Crystal record: WMoNb2S8 (P3m1)

WMoNb2S8 was derived from WMoRe2S8 (P3m1; itself made from MoS2 by substitution) by replacing Re by Nb.

Method
We optimised the atoms and lattice with plane-wave PBE+D3(BJ) in VASP, keeping the symmetry.

Computing times, on virtual CPUs of a shared server
Method | k-points | One run
PBE+D3(BJ) (VASP) | 11×11×1 | not given
MS2 (GPAW) | 11×11×1 | 7.8 min on 6 CPUs
One run is the wall time to compute the 12-atom cell from scratch, at fixed geometry with those k-points, plus any analysis of its bands, orbitals and charges, which differs between methods.

The density of states is a broadened average over interpolated bands, and can be 20% or more from the value at the Fermi level itself. The orbitals' densities at the program's own Fermi level add up to more than the PBE+D3(BJ) density of states. Two such values in three are over 10% too low, and some by half. The formation energy's elemental references include the S8 molecule.

Structure
data_WMoNb2S8
_symmetry_space_group_name_H-M 'P3m1'
_symmetry_Int_Tables_number 156
_cell_length_a 3.224
_cell_length_b 3.224
_cell_length_c 23.939
_cell_angle_alpha 90
_cell_angle_beta 90
_cell_angle_gamma 120
loop_
_atom_site_label
_atom_site_fract_x
_atom_site_fract_y
_atom_site_fract_z
S1 0.3333 0.6667 0.3101
S2 0 0 0.1891
S3 0.3333 0.6667 0.4394
S4 0 0 0.0606
S5 0.3333 0.6667 0.8088
S6 0 0 0.6916
S7 0.3333 0.6667 0.9417
S8 0 0 0.5587
Mo1 0.3333 0.6667 0.1249
W1 0 0 0.3747
Nb1 0.3333 0.6667 0.6253
Nb2 0 0 0.8751

Properties
Property | PBE+D3(BJ)
Formation energy (eV/atom) | −1.055
Volume per atom (Å³) | 17.96
Density of states within 0.4 eV of E_F (states/eV per atom) | 0.35

It has no band gap in PBE+D3(BJ), and the states at the Fermi level are mainly Nb d and S p.